Relaxed structures: Fe2C

Hydrostatic pressure was applied to Fe2C. The atoms and the lattice relaxed at each pressure.

Fe2C (I4/mcm), spin-polarized, relaxed in PBEsol (VASP):
{"group": "I4/mcm", "cell": {"a": 4.754, "c": 4.47}, "sites": [["C", "4a", 0, 0, 0.25], ["Fe", "8h", 0.1782, 0.3218, 0.5]]}

Fe2C (I4/mcm), spin-polarized, relaxed in BEEF-vdW (VASP):
{"group": "I4/mcm", "cell": {"a": 4.833, "c": 4.574}, "sites": [["C", "4a", 0, 0, 0.25], ["Fe", "8h", 0.1787, 0.3213, 0.5]]}

Fe2C (I4/mcm), at 4 GPa, spin-polarized, relaxed in PBEsol (VASP):
{"group": "I4/mcm", "cell": {"a": 4.736, "c": 4.437}, "sites": [["C", "4a", 0, 0, 0.25], ["Fe", "8h", 0.1776, 0.3224, 0.5]]}

Fe2C (I4/mcm), at 8 GPa, spin-polarized, relaxed in PBEsol (VASP):
{"group": "I4/mcm", "cell": {"a": 4.72, "c": 4.409}, "sites": [["C", "4a", 0, 0, 0.25], ["Fe", "8h", 0.1771, 0.3229, 0.5]]}

Fe2C (I4/mcm), at 12 GPa, spin-polarized, relaxed in PBEsol (VASP):
{"group": "I4/mcm", "cell": {"a": 4.705, "c": 4.38}, "sites": [["C", "4a", 0, 0, 0.25], ["Fe", "8h", 0.1765, 0.3235, 0.5]]}

Fe2C (I4/mcm), at 12 GPa, spin-polarized, relaxed in BEEF-vdW (VASP):
{"group": "I4/mcm", "cell": {"a": 4.773, "c": 4.479}, "sites": [["C", "4a", 0, 0, 0.25], ["Fe", "8h", 0.1772, 0.3228, 0.5]]}
